Relaxed structures: Hf4O

In Hf4O, one Hf atom in 32 (14-fold site) was replaced by Ti or Zr. All runs used one cell of 40 atoms, in which the atoms and the lattice relaxed.

Hf4O (Pm-3m), relaxed in PBEsol:
{"group": "Pm-3m", "cell": {"a": 4.452}, "sites": [["Hf", "1a", 0, 0, 0], ["Hf", "3c", 0, 0.5, 0.5], ["O", "1b", 0.5, 0.5, 0.5]]}

Ti substituting for Hf (14-fold site) in Hf4O (Pm-3m), 1 in 32, relaxed in r2SCAN:
{"group": "P4/mmm", "cell": {"a": 8.98, "c": 8.932}, "sites": [["Hf", "1b", 0, 0, 0.5], ["Hf", "1c", 0.5, 0.5, 0], ["Hf", "1d", 0.5, 0.5, 0.5], ["Hf", "2e", 0, 0.5, 0.5], ["Hf", "2f", 0, 0.5, 0], ["Hf", "4j", 0.2494, 0.2494, 0], ["Hf", "4k", 0.2491, 0.2491, 0.5], ["Hf", "8s", 0, 0.2487, 0.2471], ["Hf", "8t", 0.2497, 0.5, 0.25], ["O", "2g", 0, 0, 0.2446], ["O", "2h", 0.5, 0.5, 0.2501], ["O", "4i", 0, 0.5, 0.25], ["Ti", "1a", 0, 0, 0]]}

Ti substituting for Hf (14-fold site) in Hf4O (Pm-3m), 1 in 32, relaxed in PBEsol:
{"group": "P4/mmm", "cell": {"a": 8.903, "c": 8.851}, "sites": [["Hf", "1b", 0, 0, 0.5], ["Hf", "1c", 0.5, 0.5, 0], ["Hf", "1d", 0.5, 0.5, 0.5], ["Hf", "2e", 0, 0.5, 0.5], ["Hf", "2f", 0, 0.5, 0], ["Hf", "4j", 0.2493, 0.2493, 0], ["Hf", "4k", 0.2492, 0.2492, 0.5], ["Hf", "8s", 0, 0.2487, 0.2468], ["Hf", "8t", 0.2497, 0.5, 0.25], ["O", "2g", 0, 0, 0.2441], ["O", "2h", 0.5, 0.5, 0.2501], ["O", "4i", 0, 0.5, 0.25], ["Ti", "1a", 0, 0, 0]]}

Zr substituting for Hf (14-fold site) in Hf4O (Pm-3m), 1 in 32, relaxed in r2SCAN:
{"group": "P4/mmm", "cell": {"a": 8.98, "c": 9.004}, "sites": [["Hf", "1b", 0, 0, 0.5], ["Hf", "1c", 0.5, 0.5, 0], ["Hf", "1d", 0.5, 0.5, 0.5], ["Hf", "2e", 0, 0.5, 0.5], ["Hf", "2f", 0, 0.5, 0], ["Hf", "4j", 0.2506, 0.2506, 0], ["Hf", "4k", 0.2502, 0.2502, 0.5], ["Hf", "8s", 0, 0.2503, 0.2511], ["Hf", "8t", 0.25, 0.5, 0.2499], ["O", "2g", 0, 0, 0.2516], ["O", "2h", 0.5, 0.5, 0.2502], ["O", "4i", 0, 0.5, 0.2498], ["Zr", "1a", 0, 0, 0]]}

Zr substituting for Hf (14-fold site) in Hf4O (Pm-3m), 1 in 32, relaxed in PBEsol:
{"group": "P4/mmm", "cell": {"a": 8.902, "c": 8.919}, "sites": [["Hf", "1b", 0, 0, 0.5], ["Hf", "1c", 0.5, 0.5, 0], ["Hf", "1d", 0.5, 0.5, 0.5], ["Hf", "2e", 0, 0.5, 0.5], ["Hf", "2f", 0, 0.5, 0], ["Hf", "4j", 0.2506, 0.2506, 0], ["Hf", "4k", 0.2501, 0.2501, 0.5], ["Hf", "8s", 0, 0.2502, 0.2511], ["Hf", "8t", 0.25, 0.5, 0.2499], ["O", "2g", 0, 0, 0.2512], ["O", "2h", 0.5, 0.5, 0.2502], ["O", "4i", 0, 0.5, 0.2498], ["Zr", "1a", 0, 0, 0]]}
